Relaxed structures from a DFT study of interstitial Zn in BeO (P63mc)

They can include metastable forms and reference structures, such as a clean host or a free molecule. Learned potentials proposed many of the starting structures, and made any amorphous part.

A periodic cell (Be52O52Zn, charge -1, net moment 1 μB), relaxed in r2SCAN with forces of up to 0.27 eV/Å left:
105
Lattice="6.7271 6.991 0 -2.6908 9.3213 0 4.0363 2.3303 8.741" pbc="T T T"
Be 1.315 3.962 0.044
Be 4.005 8.564 0.012
Be 0.037 10.824 0.045
Be -1.335 8.435 0.072
Be 5.277 10.976 0.07
O 1.313 3.932 1.642
O 4.015 3.893 1.639
O -0.025 6.206 1.65
O 2.644 6.248 1.597
O 5.382 6.235 1.602
O 3.999 8.559 1.65
O 6.721 8.568 1.603
O 0 10.848 1.643
O 2.655 10.847 1.597
O 4.02 13.221 1.597
O -1.376 8.485 1.702
O 1.308 8.543 1.651
O 5.294 10.909 1.7
Be 2.598 3.071 2.075
Be 4.011 5.526 2.064
Be 5.381 7.8 2.136
Be -1.386 10.084 2.142
Be 6.683 10.107 2.14
Be 2.725 12.39 2.065
Be 1.325 5.453 2.185
Be -0.028 7.754 2.205
Be 2.657 7.779 2.18
Be 1.319 10.095 2.187
Be 3.988 10.102 2.199
Be 5.351 12.444 2.198
Be 3.997 14.749 2.188
O 2.531 3.031 3.622
O 4.005 5.563 3.636
O 2.762 12.367 3.639
Be 4.024 3.899 3.766
O 1.337 5.442 3.831
O 8.012 7.739 3.81
O -0.027 7.764 3.845
O 2.648 7.778 3.83
O 5.35 7.793 3.793
O 1.309 10.106 3.836
O 3.984 10.094 3.838
O 6.668 10.101 3.804
O 5.378 12.437 3.829
O 3.983 14.743 3.827
Be 1.31 3.866 4.33
Be 5.331 6.226 4.337
Be 4 8.549 4.348
Be 6.686 8.55 4.33
Be -0.067 10.877 4.333
Be 5.339 10.874 4.346
Be 2.694 6.204 4.353
Be 1.31 8.553 4.371
Be 2.646 10.911 4.357
Be 3.997 13.187 4.354
Be 6.719 13.203 4.37
Be 5.325 15.518 4.367
Zn 3.813 3.771 5.647
O 2.707 6.217 6.033
O 5.378 6.349 5.976
O 9.271 8.409 6.007
O 1.307 8.555 6.011
O 3.983 8.563 6.003
O 6.68 8.566 5.996
O 2.65 10.915 6.035
O 5.31 10.863 6.005
O 7.883 10.866 6.003
O 4.134 13.158 5.987
O 6.751 13.207 6.011
O 5.309 15.482 6.017
Be 7.969 7.682 6.539
Be 2.64 7.793 6.547
Be 5.359 7.833 6.524
Be 1.28 10.129 6.544
Be 6.617 10.1 6.542
Be 5.428 12.417 6.527
Be 8.081 12.408 6.549
Be 6.681 14.757 6.535
Be 9.052 9.907 6.633
Be 3.984 10.091 6.551
Be 3.91 14.692 6.57
Be 4.118 5.71 6.789
Be 2.938 12.391 6.793
O 4.771 4.332 7.079
O 6.693 5.429 8.245
O 2.618 7.835 8.192
O 5.373 7.809 8.179
O 8.026 7.758 8.201
O 4.037 10.037 8.205
O 6.694 10.111 8.196
O 9.336 10.085 8.226
O 5.408 12.411 8.181
O 8.055 12.44 8.201
O 6.687 14.76 8.192
O 8.034 17.102 8.189
O 3.929 5.75 8.401
O 2.884 12.208 8.4
Be 4.096 3.948 8.513
Be 4.013 8.527 8.734
Be 6.691 8.572 8.71
Be 9.4 8.557 8.727
Be 5.351 10.865 8.736
Be 6.71 13.189 8.704
Be 5.339 15.529 8.713
Be 8.024 15.571 8.704

A periodic cell (Be52O52Zn, charge -2), relaxed in r2SCAN with forces of up to 0.19 eV/Å left:
105
Lattice="6.7271 6.991 0 -2.6908 9.3213 0 4.0363 2.3303 8.741" pbc="T T T"
Be 2.648 6.19 0.018
Be -1.362 8.52 0.03
Be 1.344 8.523 0.029
Be -0.006 10.842 0.015
Be 2.67 10.865 0.013
Be 5.379 10.871 0.005
Be 4.009 13.175 0.007
Be 1.334 3.807 0.101
Be -0.053 6.193 0.104
Be 4.064 8.551 0.054
O 4.02 3.843 1.644
O 5.372 6.139 1.597
O 4.041 8.536 1.647
O 6.714 8.505 1.622
O 2.666 10.855 1.638
O 5.383 10.859 1.624
O 1.38 3.794 1.696
O -0.06 6.21 1.739
O 2.71 6.201 1.676
O -1.368 8.516 1.657
O 1.325 8.519 1.661
O -0.006 10.833 1.655
O 4.015 13.157 1.65
Be 5.359 7.692 2.144
Be 6.74 10.079 2.142
Be 2.695 3.052 2.224
Be 1.343 5.409 2.171
Be 4.016 5.402 2.18
Be -0.021 7.747 2.232
Be 2.691 7.742 2.237
Be -1.366 10.065 2.199
Be 1.337 10.059 2.203
Be 4.024 10.082 2.172
Be 2.675 12.397 2.194
Be 5.363 12.384 2.25
Be 4.024 14.709 2.179
O 5.369 7.57 3.69
O 3.975 10.13 3.741
O 6.833 10.172 3.683
O 1.342 5.427 3.836
O 3.999 5.363 3.808
O 2.593 7.701 3.797
O 8.069 7.721 3.8
O 1.339 10.07 3.837
O 2.676 12.401 3.837
O 4.039 14.677 3.808
O 2.706 3.057 3.859
O -0.039 7.745 3.855
O 5.376 12.373 3.864
Be 5.362 6.11 4.318
Be 2.684 6.233 4.343
Be 6.614 8.647 4.315
Be 4.03 3.841 4.375
Be 1.375 3.887 4.362
Be 1.35 8.501 4.372
Be 5.415 10.57 4.371
Be -0.024 10.824 4.391
Be 2.691 10.833 4.37
Be 4.058 13.13 4.372
Be 6.704 13.164 4.363
Be 5.343 15.522 4.354
Be 4.429 8.698 4.533
O 7.329 9 5.824
Be 5.767 9.25 5.845
O 5.343 5.868 5.931
O 3.589 8.703 5.943
O 4.032 3.811 6.027
O 2.715 6.253 6.031
O 1.207 8.512 6.033
O 2.692 10.912 6.039
O 4.073 13.122 6.033
O 6.714 13.203 6.043
O 5.309 15.54 6.012
O 6.847 17.825 6.036
O 5.477 10.837 6.14
O 8.224 11.067 6.054
Be 2.728 3.067 6.54
Be 3.993 5.343 6.536
Be 2.564 7.784 6.545
Be 8.092 7.82 6.519
Be 4.021 14.679 6.538
Be 6.643 14.762 6.549
Be 1.375 10.055 6.551
Be 3.932 10.061 6.638
Be 2.696 12.41 6.56
Be 5.403 12.393 6.571
Be 8.113 12.53 6.569
Zn 5.313 7.604 6.685
Be 7.044 10.282 6.709
O 4.02 5.397 8.205
O 6.702 5.399 8.21
O 8.041 7.75 8.188
O 2.658 7.751 8.228
O 9.415 10.067 8.207
O 2.687 12.401 8.218
O 5.376 12.408 8.225
O 8.066 12.442 8.226
O 6.684 14.743 8.214
O 8.076 17.055 8.214
O 4.018 10.078 8.268
O 6.776 10.126 8.275
O 5.297 7.682 8.629
Be 4.029 3.847 8.739
Be 9.399 8.498 8.717
Be 5.345 15.521 8.735

A periodic cell (Be52O52Zn, charge -3, net moment 1 μB), relaxed in r2SCAN with forces of up to 0.17 eV/Å left:
105
Lattice="6.7271 6.991 0 -2.6908 9.3213 0 4.0363 2.3303 8.741" pbc="T T T"
Be 2.641 6.203 0.026
Be 3.995 8.534 0.039
Be 1.289 13.19 0.015
Be 3.997 13.19 0.049
Be 1.271 3.863 0.067
Be -0.047 6.214 0.071
Be 2.662 10.848 0.064
Be 5.353 10.859 0.097
O 6.324 8.667 1.409
O 0.133 10.921 1.508
O 5.303 6.207 1.647
O -1.453 8.492 1.576
O 1.393 8.451 1.558
O 1.313 3.859 1.686
O 4.006 3.868 1.685
O -0.041 6.213 1.691
O 2.644 6.169 1.684
O 3.927 8.531 1.676
O 2.674 10.845 1.68
O 5.279 10.945 1.682
O 3.977 13.201 1.672
Be 5.314 7.787 2.134
Be 2.644 3.041 2.234
Be 1.286 5.399 2.218
Be 3.994 5.399 2.2
Be 2.671 7.715 2.195
Be 0 7.883 2.217
Be 1.294 9.977 2.182
Be 4.032 10.102 2.211
Be 2.646 12.385 2.2
Be 5.343 12.43 2.215
Be 3.962 14.756 2.167
Be 6.915 9.794 2.337
Be -0.888 9.912 2.304
O 7.763 8.646 3.075
Be 0.215 9.239 3.712
O 5.349 7.766 3.814
O 1.656 9.807 3.84
O 3.857 14.663 3.785
O 2.673 3.118 3.907
O 1.345 5.399 3.871
O 4.006 5.373 3.863
O 0.306 7.638 3.863
O 2.829 7.634 3.873
O 4.071 10.094 3.883
O 2.651 12.354 3.866
O 5.339 12.494 3.883
O 6.613 10.257 3.989
Be 6.712 8.579 4.293
Be 2.088 1.533 4.39
Be 3.998 3.818 4.398
Be 1.295 3.886 4.418
Be 2.699 6.125 4.393
Be 5.324 6.212 4.365
Be 4.08 8.535 4.384
Be 2.702 10.811 4.396
Be 5.328 10.941 4.424
Be 3.973 13.201 4.381
Be 6.739 13.187 4.406
Be 1.619 8.335 4.536
Zn 5.102 15.947 4.516
O 4.002 3.882 6.048
O 5.343 6.223 6.038
O 2.642 10.859 6.048
O 3.974 13.206 6.044
O 2.658 6.196 6.052
O 1.35 8.49 6.111
O 3.985 8.536 6.054
O 9.365 8.572 6.111
O 5.299 10.913 6.079
O 8.028 10.887 6.066
O 6.706 13.185 6.062
O 6.578 8.617 6.207
O 5.346 15.433 6.387
Be 7.983 7.782 6.54
Be 4.007 5.437 6.572
Be 2.684 7.739 6.644
Be 5.328 7.78 6.624
Be 1.264 10.094 6.552
Be 3.985 10.093 6.587
Be 6.661 10.122 6.599
Be 9.359 10.084 6.57
Be 2.637 12.413 6.571
Be 5.337 12.444 6.575
Be 8.044 12.412 6.605
Be 3.972 14.74 6.65
Be 6.702 14.719 6.655
O 3.99 5.469 8.177
O 3.984 10.086 8.215
O 6.691 10.102 8.232
O 9.328 10.07 8.17
O 2.634 12.419 8.195
O 5.358 12.422 8.189
O 8.044 12.415 8.241
O 8.004 17.064 8.208
O 6.627 5.428 8.26
O 2.661 7.764 8.255
O 5.312 7.754 8.274
O 8.006 7.764 8.274
O 6.718 14.716 8.298
Be 3.923 3.898 8.698
Be 9.346 8.538 8.74
Be 2.61 10.871 8.736
Be 5.356 10.857 8.721
Be 3.998 13.203 8.719

A periodic cell (Be52O52Zn, charge -4), relaxed in r2SCAN with forces of up to 0.25 eV/Å left:
105
Lattice="6.7271 6.991 0 -2.6908 9.3213 0 4.0363 2.3303 8.741" pbc="T T T"
Be 1.284 8.564 0.035
Be 2.769 10.912 0
Be 5.405 10.907 0.021
Be -0.081 1.744 0.13
Be 0.104 6.078 0.052
Be 3.981 8.618 0.064
Be 0.232 11.114 0.059
Be 4.087 13.126 0.073
Be -1.226 8.204 0.205
Be -1.328 10.045 1.502
O 1.401 3.887 1.673
O 4.114 3.952 1.661
O 0.08 6.153 1.711
O 2.74 6.246 1.656
O 5.462 6.271 1.674
O 1.36 8.54 1.693
O 4.015 8.581 1.72
O 2.753 10.892 1.681
O 5.432 10.893 1.677
O 0.131 10.96 1.687
O 4.085 13.15 1.729
O -1.277 8.351 1.832
O 6.672 8.645 1.778
Be 2.739 3.136 2.202
Be 1.422 5.426 2.219
Be 4.114 5.516 2.154
Be 2.707 7.798 2.222
Be 5.407 7.808 2.232
Be 1.372 10.102 2.186
Be 4.099 10.116 2.202
Be 2.73 12.434 2.195
Be 5.449 12.416 2.238
Be 4.065 14.751 2.228
Be 0.065 7.723 2.289
Be 6.778 10.13 2.269
O 2.719 3.148 3.806
O 4.079 5.534 3.767
O 1.364 10.093 3.79
O 4.135 10.105 3.797
O 2.715 12.442 3.804
O 5.458 12.437 3.846
O 4.041 14.792 3.836
O 1.422 5.452 3.857
O 0.064 7.772 3.899
O 2.72 7.807 3.868
O 5.401 7.797 3.88
O 8.062 7.772 3.883
O 6.776 10.152 3.907
Be 4.043 3.975 4.268
Be 2.74 10.83 4.256
Be -0.038 10.861 4.312
Be 4.114 13.248 4.309
Be 1.406 3.908 4.441
Be 2.737 6.257 4.403
Be 5.424 6.25 4.391
Be 1.374 8.588 4.44
Be 4.08 8.577 4.418
Be 6.79 8.556 4.381
Be 5.412 15.591 4.364
Be 5.421 10.919 4.457
Be 6.786 13.228 4.473
O 4.022 4.134 5.785
O 2.824 10.708 5.756
O 4.131 13.325 5.824
O 9.321 8.522 5.882
O 2.742 6.286 6.03
O 5.444 6.267 6.034
O 6.896 13.299 6.019
O 5.43 15.561 6.031
O 4.085 8.529 6.05
O 1.395 8.603 6.061
O 6.732 8.597 6.06
O 5.38 10.9 6.083
O 8.109 10.919 6.063
Be 2.597 12.392 6.233
Be 8.105 7.803 6.521
Be 4.096 14.757 6.546
Be 2.874 3.11 6.609
Be 4.092 5.495 6.55
Be 2.717 7.814 6.586
Be 5.431 7.795 6.585
Be 4.03 10.139 6.622
Be 6.75 10.175 6.597
Be 1.416 10.283 6.593
Be 8.099 12.477 6.575
Be 6.788 14.772 6.556
Be 4.705 12.282 6.89
O 1.441 11.729 7.149
O 4.016 5.579 8.211
O 6.918 5.618 8.216
O 5.487 7.724 8.235
O 8.191 7.875 8.198
O 6.728 10.142 8.244
Zn 2.857 12.336 8.176
O 8.113 12.49 8.25
O 6.789 14.77 8.244
O 2.736 7.745 8.255
O 4.161 9.846 8.284
O 5.54 12.486 8.301
O 9.312 10.291 8.388
O 8.147 16.891 8.391
Be 5.465 6.151 8.732
Be 6.804 8.587 8.73
Be 9.642 8.689 8.69
Be 5.523 15.672 8.73

A periodic cell (Be52O52Zn, charge +2), relaxed in r2SCAN with forces of up to 0.25 eV/Å left:
105
Lattice="6.7271 6.991 0 -2.6908 9.3213 0 4.0363 2.3303 8.741" pbc="T T T"
Be -0.025 1.572 0.008
Be 0.013 6.191 0.005
Be 1.361 8.535 0.014
Be -1.341 8.555 0
Be 0.002 10.895 0.006
Be 2.72 10.89 0.005
O 1.355 3.896 1.622
O 4.033 3.905 1.615
O 0.018 6.218 1.628
O 2.698 6.23 1.625
O 5.361 6.255 1.593
O 1.346 8.541 1.635
O -1.315 8.575 1.609
O 4.025 8.569 1.632
O 6.724 8.553 1.632
O 0.007 10.897 1.628
O 2.691 10.875 1.636
O 5.389 10.866 1.624
O 4.042 13.234 1.691
Be 4.04 5.459 2.149
Be 1.32 10.085 2.136
Be 4.038 10.109 2.126
Be 6.761 10.093 2.132
Be 2.645 12.422 2.112
Be 5.436 12.41 2.112
Be 4.035 14.886 2.087
Be 2.692 3.127 2.161
Be 1.37 5.446 2.163
Be 0.003 7.768 2.161
Be 2.692 7.774 2.167
Be 5.368 7.802 2.159
Be -1.335 10.128 2.162
O 4.037 15.125 3.702
O 2.683 3.129 3.816
O 1.393 5.447 3.818
O 4.068 5.453 3.813
O -0.023 7.75 3.818
O 2.689 7.785 3.824
O 8.104 7.83 3.812
O 5.342 7.856 3.816
O 1.289 10.047 3.796
O 6.786 10.068 3.79
O 2.532 12.323 3.779
O 5.551 12.316 3.779
O 4.027 10.164 3.85
Zn 4.047 13.381 4.121
Be 2.557 10.799 4.199
Be 5.506 10.793 4.194
Be 1.368 3.897 4.341
Be 3.985 3.902 4.347
Be 2.715 6.226 4.346
Be 5.351 6.326 4.335
Be 1.325 8.515 4.347
Be 6.742 8.543 4.337
Be -0.01 10.909 4.344
Be 5.422 15.637 4.337
Be 4.014 8.559 4.363
Be 6.8 13.199 4.353
Be 4.038 11.614 5.505
O 4.022 3.903 6.007
O 2.7 6.221 6.003
O 5.399 6.205 5.99
O 4.034 8.521 6.018
O 1.354 8.558 6.005
O 6.725 8.553 5.993
O 9.435 8.559 6.001
O 2.747 10.903 5.988
O 5.325 10.899 5.989
O 8.055 10.884 5.998
O 6.749 13.218 6.018
O 5.382 15.531 5.993
O 4.043 13.089 6.1
Be 2.669 3.12 6.544
Be 4.034 5.463 6.544
Be 5.402 7.753 6.545
Be 8.076 7.778 6.535
Be 6.77 10.073 6.55
Be 8.103 12.432 6.545
Be 6.741 14.782 6.548
Be 2.678 7.749 6.555
Be 1.303 10.078 6.555
Be 4.044 14.815 6.567
Be 4.04 9.932 6.668
Be 2.556 12.505 6.675
Be 5.524 12.494 6.682
O 4.044 5.446 8.186
O 6.736 5.439 8.177
O 2.69 7.774 8.205
O 5.389 7.769 8.181
O 8.073 7.776 8.169
O 4.042 10.089 8.213
O 6.721 10.107 8.173
O 9.411 10.116 8.179
O 2.673 12.44 8.225
O 5.406 12.432 8.236
O 8.079 12.436 8.186
O 6.738 14.77 8.199
O 8.085 17.102 8.184
Be 5.388 6.222 8.724
Be 6.732 8.547 8.722
Be 9.403 8.567 8.704
Be 8.069 10.886 8.723
Be 9.425 13.203 8.714
Be 8.078 15.549 8.736
Be 5.385 15.555 8.718

A periodic cell (Be52O52Zn), relaxed in r2SCAN with forces of up to 0.15 eV/Å left:
105
Lattice="6.7271 6.991 0 -2.6908 9.3213 0 4.0363 2.3303 8.741" pbc="T T T"
Be 0.007 6.213 0.001
Be 2.705 6.216 0.001
Be 2.702 10.878 0.007
Be 0 1.571 0.07
Be 1.463 8.477 0.118
Be -1.482 8.468 0.199
Be -0.004 11.058 0.199
O 1.357 3.903 1.642
O 0.014 6.217 1.637
O 2.695 6.227 1.649
O 5.381 6.24 1.627
O 4.033 8.541 1.632
O 2.696 10.877 1.647
O 5.395 10.883 1.613
O 4.027 13.208 1.637
O 4.046 3.912 1.651
O 1.357 8.527 1.69
O 6.69 8.578 1.708
O -1.353 8.492 1.756
O 0.038 10.951 1.754
Be 4.06 10.095 2.144
Be 5.394 12.427 2.144
Be 2.7 3.164 2.234
Be 1.353 5.448 2.19
Be 4.045 5.467 2.177
Be 0.002 7.741 2.238
Be 2.711 7.767 2.219
Be 5.373 7.785 2.206
Be -1.353 10.117 2.193
Be 1.344 10.099 2.191
Be 6.735 10.119 2.188
Be 2.69 12.434 2.181
Be 4.002 14.769 2.198
O 2.691 3.137 3.842
O 1.359 5.448 3.836
O 4.037 5.47 3.813
O 5.377 7.787 3.842
O 8.069 7.79 3.838
O 1.291 10.064 3.771
O 4.068 10.085 3.755
O 6.756 10.11 3.812
O 2.695 12.431 3.834
O 5.412 12.418 3.756
O 4.009 14.83 3.773
O -0.011 7.747 3.859
O 2.695 7.781 3.85
Be 2.667 10.783 4.24
Be 4.104 13.284 4.239
Be 4.016 3.926 4.34
Be 5.403 10.87 4.294
Be 1.349 3.899 4.38
Be 2.694 6.231 4.383
Be 5.378 6.241 4.364
Be 1.329 8.535 4.387
Be 4.043 8.559 4.38
Be 6.733 8.561 4.364
Be -0.001 10.887 4.355
Be 6.728 13.193 4.383
Be 5.377 15.56 4.372
O 2.589 10.474 5.745
O 4.339 13.516 5.74
O 5.438 10.836 5.915
O 3.928 3.983 5.954
O 2.692 6.234 6.03
O 5.391 6.24 6.017
O 1.299 8.465 6.035
O 4.066 8.536 6.032
O 6.742 8.559 6.019
O 9.433 8.575 6.014
O 8.07 10.878 6.027
O 6.74 13.167 6.035
O 5.427 15.634 6.027
Zn 2.834 12.359 6.329
Be 3.998 10.173 6.408
Be 5.285 12.422 6.4
Be 2.696 3.134 6.537
Be 4.039 5.469 6.546
Be 2.694 7.779 6.542
Be 5.393 7.79 6.544
Be 8.095 7.816 6.545
Be 1.311 10.022 6.504
Be 6.734 10.105 6.519
Be 8.072 12.431 6.549
Be 6.702 14.726 6.543
Be 4.092 14.848 6.503
Be 3.94 11.723 7.852
O 4.059 5.433 8.206
O 6.737 5.47 8.207
O 2.699 7.786 8.205
O 5.388 7.794 8.206
O 8.081 7.792 8.207
O 6.746 10.1 8.203
O 9.455 10.114 8.201
O 8.074 12.43 8.209
O 6.707 14.742 8.212
O 8.065 17.081 8.208
O 4.037 10.165 8.284
O 5.331 12.403 8.308
Be 5.382 6.245 8.734
Be 9.412 8.565 8.729
Be 8.101 10.877 8.732
O 2.744 12.407 8.675
Be 9.431 13.21 8.722
Be 8.057 15.517 8.729
Be 5.395 15.569 8.739

A periodic cell (Be52O52Zn, charge -2), relaxed in r2SCAN with forces of up to 0.18 eV/Å left:
105
Lattice="6.7271 6.991 0 -2.6908 9.3213 0 4.0363 2.3303 8.741" pbc="T T T"
Be 2.644 6.204 0.032
Be 5.324 6.217 0.015
Be 3.993 8.529 0.024
Be 1.292 13.184 0.015
Be 3.998 13.187 0.05
Be 1.27 3.864 0.064
Be -0.04 6.209 0.051
Be 2.648 10.842 0.071
Be 5.344 10.857 0.094
O 1.401 8.458 1.542
O 6.423 8.622 1.464
O 0.055 10.953 1.512
O -1.456 8.485 1.591
O 1.308 3.855 1.697
O 4.007 3.879 1.678
O -0.037 6.202 1.672
O 2.643 6.173 1.677
O 5.304 6.211 1.654
O 3.949 8.528 1.665
O 2.633 10.833 1.696
O 5.272 10.925 1.681
O 3.972 13.195 1.675
Be 5.332 7.785 2.139
Be 2.666 3.082 2.202
Be 1.285 5.404 2.215
Be 3.993 5.41 2.197
Be 2.677 7.724 2.187
Be 0.007 7.851 2.169
Be 1.206 9.983 2.163
Be 4.009 10.1 2.207
Be 2.641 12.379 2.202
Be 5.338 12.422 2.204
Be 3.955 14.748 2.165
Be -0.929 9.92 2.327
Be 6.92 9.807 2.363
O 7.75 8.595 3.283
Be 0.2 9.184 3.679
O 0.322 7.617 3.826
O 5.361 7.767 3.84
O 3.835 14.68 3.797
O 2.692 3.122 3.887
O 1.348 5.401 3.866
O 3.993 5.386 3.858
O 2.818 7.664 3.87
O 4.038 10.095 3.882
O 2.646 12.364 3.868
O 5.327 12.511 3.875
O 1.557 9.864 3.951
O 6.586 10.304 3.971
Be 6.602 8.695 4.332
Be 2.247 1.576 4.363
Be 4.008 3.837 4.401
Be 1.3 3.907 4.406
Be 2.691 6.142 4.392
Be 5.291 6.203 4.367
Be 4.066 8.54 4.386
Be 2.686 10.826 4.413
Be 5.292 10.969 4.415
Be 3.96 13.203 4.386
Be 6.738 13.178 4.399
Zn 5.178 15.813 4.496
Be 1.611 8.351 4.558
O 4.005 3.887 6.048
O 5.349 6.219 6.03
O 6.681 8.551 6.033
O 3.977 13.207 6.046
O 2.659 6.2 6.051
O 1.347 8.484 6.123
O 4.009 8.536 6.053
O 9.36 8.575 6.079
O 2.65 10.863 6.062
O 5.311 10.895 6.072
O 8.037 10.883 6.051
O 6.7 13.188 6.055
O 5.332 15.45 6.396
Be 2.646 3.105 6.574
Be 4.005 5.438 6.58
Be 2.691 7.736 6.648
Be 5.356 7.765 6.589
Be 8.046 7.75 6.617
Be 1.278 10.093 6.558
Be 3.988 10.094 6.591
Be 6.685 10.102 6.556
Be 2.64 12.413 6.578
Be 5.338 12.437 6.577
Be 8.04 12.417 6.601
Be 3.965 14.732 6.661
Be 6.701 14.713 6.667
O 3.986 5.463 8.191
O 5.338 7.761 8.236
O 3.984 10.082 8.214
O 6.692 10.074 8.186
O 9.341 10.078 8.179
O 2.632 12.417 8.196
O 5.348 12.42 8.192
O 8.032 12.409 8.237
O 8.002 17.066 8.21
O 6.624 5.431 8.263
O 2.665 7.759 8.254
O 8.017 7.774 8.272
O 6.714 14.713 8.301
Be 3.942 3.895 8.721
Be 2.613 10.871 8.74
Be 5.359 10.852 8.701
Be 3.981 13.204 8.717

A periodic cell (Be52O52Zn, charge -4), relaxed in r2SCAN with forces of up to 0.15 eV/Å left:
105
Lattice="6.7271 6.991 0 -2.6908 9.3213 0 4.0363 2.3303 8.741" pbc="T T T"
Be 2.641 6.202 0.013
Be 3.998 8.544 0.049
Be 1.283 13.202 0.016
Be 1.264 3.858 0.08
Be -0.055 6.211 0.089
Be 2.658 10.855 0.069
Be 5.344 10.865 0.098
Be 3.99 13.193 0.052
O 6.314 8.683 1.408
O 1.433 8.42 1.523
O 0.15 10.928 1.489
O 5.304 6.211 1.649
O -1.465 8.491 1.553
O 1.32 3.846 1.692
O 4.009 3.865 1.692
O -0.044 6.184 1.684
O 2.648 6.158 1.688
O 3.931 8.53 1.683
O 2.682 10.85 1.669
O 5.26 10.954 1.671
O 3.974 13.21 1.675
Be 5.317 7.791 2.135
Be 2.647 3.018 2.248
Be 1.28 5.395 2.22
Be 3.998 5.395 2.198
Be 2.68 7.702 2.195
Be 0.037 7.989 2.247
Be 1.251 9.906 2.196
Be 4.025 10.109 2.206
Be 2.645 12.377 2.192
Be 5.348 12.432 2.206
Be 3.971 14.765 2.166
Be 6.954 9.761 2.343
Be -0.852 9.886 2.279
O 7.787 8.611 3.034
Be 0.214 9.258 3.709
O 0.356 7.613 3.828
O 5.358 7.773 3.809
O 1.69 9.798 3.806
O 3.876 14.672 3.788
O 2.687 3.128 3.907
O 1.353 5.377 3.877
O 4.024 5.378 3.865
O 2.844 7.627 3.881
O 4.085 10.096 3.882
O 2.658 12.357 3.862
O 5.348 12.492 3.879
O 6.624 10.243 3.972
Be 6.762 8.566 4.258
Be 4.002 3.821 4.399
Be 1.309 3.854 4.423
Be 2.705 6.119 4.387
Be 5.349 6.228 4.37
Be 4.09 8.534 4.384
Be 2.705 10.806 4.383
Be 5.343 10.934 4.415
Be 3.983 13.205 4.377
Be 6.755 13.193 4.387
Be 2.049 1.484 4.476
Be 1.614 8.341 4.523
Zn 5.122 15.963 4.544
O 5.329 6.228 6.046
O 2.635 10.86 6.042
O 3.968 13.211 6.043
O 3.999 3.886 6.055
O 2.653 6.195 6.052
O 1.348 8.49 6.111
O 3.966 8.537 6.057
O 9.361 8.581 6.146
O 5.295 10.925 6.074
O 8.02 10.89 6.073
O 6.703 13.191 6.053
O 6.502 8.646 6.33
Be 7.912 7.826 6.426
O 5.327 15.431 6.41
Be 1.247 10.094 6.545
Be 4.001 5.44 6.575
Be 2.671 7.743 6.642
Be 3.982 10.094 6.582
Be 6.648 10.13 6.622
Be 9.35 10.083 6.577
Be 2.632 12.412 6.569
Be 8.037 12.416 6.601
Be 5.334 12.45 6.566
Be 6.69 14.732 6.645
Be 5.297 7.785 6.657
Be 3.959 14.749 6.654
O 3.981 5.468 8.179
O 3.986 10.086 8.208
O 6.708 10.126 8.246
O 9.325 10.075 8.176
O 2.629 12.421 8.194
O 5.358 12.425 8.177
O 8.04 12.42 8.236
O 7.999 17.06 8.204
O 6.619 5.432 8.261
O 5.291 7.741 8.306
O 2.65 7.766 8.252
O 7.999 7.762 8.293
O 6.713 14.722 8.295
Be 3.915 3.9 8.703
Be 9.333 8.531 8.733
Be 2.604 10.865 8.729
Be 5.366 10.854 8.712
Be 4.002 13.208 8.714

A periodic cell (Be52O52Zn, charge -1, net moment 1 μB), relaxed in r2SCAN with forces of up to 0.14 eV/Å left:
105
Lattice="6.7271 6.991 0 -2.6908 9.3213 0 4.0363 2.3303 8.741" pbc="T T T"
Be 0.017 6.203 0.01
Be 2.711 10.875 0.011
O -1.17 10.005 0.138
Be -1.44 8.417 0.239
Be 1.473 8.468 0.156
Be 0.063 11.042 0.233
O 1.364 3.902 1.627
O 4.053 3.927 1.64
O 2.693 6.23 1.639
O 5.392 6.24 1.621
O 4.031 8.542 1.631
O 5.397 10.88 1.611
O 4.026 13.195 1.637
O 0.024 6.193 1.654
O 1.367 8.521 1.728
O 6.694 8.574 1.661
O 2.718 10.879 1.655
O -1.353 8.423 1.806
O 0.096 10.979 1.793
Be -1.334 10.103 2.109
Be 4.066 10.094 2.145
Be 5.394 12.421 2.147
Be 2.706 3.173 2.225
Be 1.358 5.437 2.192
Be 4.05 5.483 2.157
Be 2.72 7.765 2.232
Be 5.391 7.794 2.18
Be 1.369 10.104 2.211
Be 6.746 10.098 2.155
Be 2.689 12.432 2.174
Be 3.997 14.748 2.213
Be 0.011 7.717 2.261
O 2.671 3.136 3.814
O 1.357 5.449 3.84
O 4.035 5.503 3.772
O 5.381 7.795 3.829
O 8.073 7.776 3.816
O 1.304 10.067 3.79
O 4.064 10.09 3.75
O 6.761 10.103 3.78
O 2.678 12.439 3.808
O 5.401 12.422 3.755
O 3.995 14.816 3.789
O -0.003 7.742 3.879
O 2.697 7.789 3.858
Be 3.993 3.948 4.289
Be 6.744 8.555 4.339
Be 2.67 10.819 4.255
Be -0.006 10.889 4.337
Be 5.412 10.862 4.263
Be 4.065 13.263 4.259
Be 1.348 3.895 4.376
Be 2.693 6.237 4.388
Be 5.371 6.247 4.358
Be 1.333 8.545 4.402
Be 4.047 8.571 4.387
Be 6.716 13.188 4.398
Be 5.37 15.555 4.364
O 3.784 4.085 5.811
O 2.604 10.538 5.756
O 4.27 13.465 5.76
O 5.463 10.818 5.854
O 2.663 6.28 6.029
O 5.378 6.253 6.007
O 1.294 8.494 6.043
O 4.064 8.565 6.034
O 6.742 8.552 6.004
O 9.42 8.575 5.998
O 8.04 10.88 6.019
O 6.713 13.165 6.042
O 5.408 15.612 6.022
Be 4.014 10.273 6.4
Be 5.207 12.361 6.387
Be 2.707 3.15 6.519
Be 4.018 5.472 6.528
Be 2.693 7.811 6.548
Be 5.383 7.799 6.535
Be 8.092 7.805 6.532
Be 1.327 10.072 6.511
Be 6.732 10.1 6.506
Zn 2.683 12.429 6.508
Be 8.057 12.436 6.545
Be 6.694 14.724 6.542
Be 4.059 14.811 6.505
Be 3.985 11.693 7.897
O 4.053 5.458 8.196
O 6.747 5.457 8.217
O 2.7 7.789 8.213
O 5.396 7.789 8.2
O 8.084 7.787 8.198
O 6.738 10.098 8.2
O 9.419 10.107 8.195
O 8.076 12.432 8.209
O 6.714 14.744 8.214
O 8.076 17.08 8.225
O 4.058 10.13 8.354
O 5.369 12.398 8.381
Be 4.111 3.85 8.67
Be 5.386 6.234 8.72
Be 6.743 8.545 8.73
Be 9.422 8.57 8.719
Be 8.1 10.877 8.726
Be 9.436 13.206 8.717
Be 8.06 15.52 8.729
Be 5.398 15.568 8.731
